Crystal record: VNbO5 (P2/m)

VNbO5 was modelled from TaNbO5 (P2/m; itself made from Ta2O5 by substitution) by replacing Ta by V.

How was it computed?
PBEsol: plane-wave DFT (ABINIT), gave the structure
PET-OMat-S: machine-learned potential, relaxed for itself
LAK: meta-GGA DFT (VASP), at the PBEsol geometry
PBE: plane-wave DFT (VASP), relaxed for itself

Computing times, on virtual CPUs of a shared server
Method | k-points | One run
PBEsol (ABINIT) | 4×7×2 | 13 min on 16 CPUs
PBE (VASP) | 4×7×2 | not given
LAK (VASP) | 4×7×2 | not given
HSE06 (VASP) | 3×4×1 | not given
PET-OMat-S | n/a | under 1 s on 1 CPU
One run is the wall time to compute the 14-atom cell from scratch, at fixed geometry with those k-points, plus any analysis of its bands, orbitals and charges, which differs between methods.

Where are the atoms?
The crystal is monoclinic (P2/m). Its primitive cell in POSCAR format:
VNbO5
1.0
5.3806 0 -0.0842
0 3.4042 0
-0.1609 0 11.9037
O Nb V
10 2 2
Direct
0.3015 0 0.8822
0.6985 0 0.1178
0.7403 0 0.6224
0.2597 0 0.3776
0.3868 0.5 0.7161
0.6132 0.5 0.2839
0.8824 0.5 0.7668
0.1176 0.5 0.2332
0 0.5 0
0.5 0.5 0.5
0.1517 0.5 0.8571
0.8483 0.5 0.1429
0.6336 0.5 0.6381
0.3664 0.5 0.3619

Nb has 5 O at 1.78 to 2.13 Å; V has 5 O at 1.64 to 2.01 Å.

What does the calculation predict?
Property | Method and value
Band gap (eV) | LAK gives 1.39, PBE gives 1.02
Formation energy (eV/atom) | PBEsol gives −2.450, PBE gives −2.450
Volume per atom (Å³) | PBEsol gives 15.57, PET-OMat-S gives 16.81, PBE gives 16.12
Harmonic-mean electron mass (m_e) | PBE gives 1.255

What is known of its stability?
At 0 K, PET-OMat-S finds it unstable against strain.